Relaxed structures: W2MoReS8

In W2MoReS8, every Mo atom was replaced by Sn or Pt. Each began in the structure of W2MoReS8, and the atoms and the lattice relaxed within its symmetry.

W2MoReS8 (P3m1), unstable to distortion according to a learned potential, relaxed in rVV10:
{"group": "P3m1", "cell": {"a": 3.222, "c": 24.728}, "sites": [["Mo", "1a", 0, 0, 0.3732], ["Re", "1c", "2/3", "1/3", 0.1255], ["S", "1a", 0, 0, 0.063], ["S", "1a", 0, 0, 0.1882], ["S", "1a", 0, 0, 0.5606], ["S", "1a", 0, 0, 0.6886], ["S", "1c", "2/3", "1/3", 0.3094], ["S", "1c", "2/3", "1/3", 0.4369], ["S", "1c", "2/3", "1/3", 0.8126], ["S", "1c", "2/3", "1/3", 0.9407], ["W", "1a", 0, 0, 0.8766], ["W", "1c", "2/3", "1/3", 0.6246]]}

W2SnReS8 (P3m1), unstable to distortion according to a learned potential, relaxed in rVV10:
{"group": "P3m1", "cell": {"a": 3.346, "c": 24.43}, "sites": [["Re", "1c", "2/3", "1/3", 0.1243], ["S", "1a", 0, 0, 0.0645], ["S", "1a", 0, 0, 0.1844], ["S", "1a", 0, 0, 0.5632], ["S", "1a", 0, 0, 0.6894], ["S", "1c", "2/3", "1/3", 0.3031], ["S", "1c", "2/3", "1/3", 0.4409], ["S", "1c", "2/3", "1/3", 0.8141], ["S", "1c", "2/3", "1/3", 0.9403], ["Sn", "1a", 0, 0, 0.3723], ["W", "1a", 0, 0, 0.8772], ["W", "1c", "2/3", "1/3", 0.6263]]}
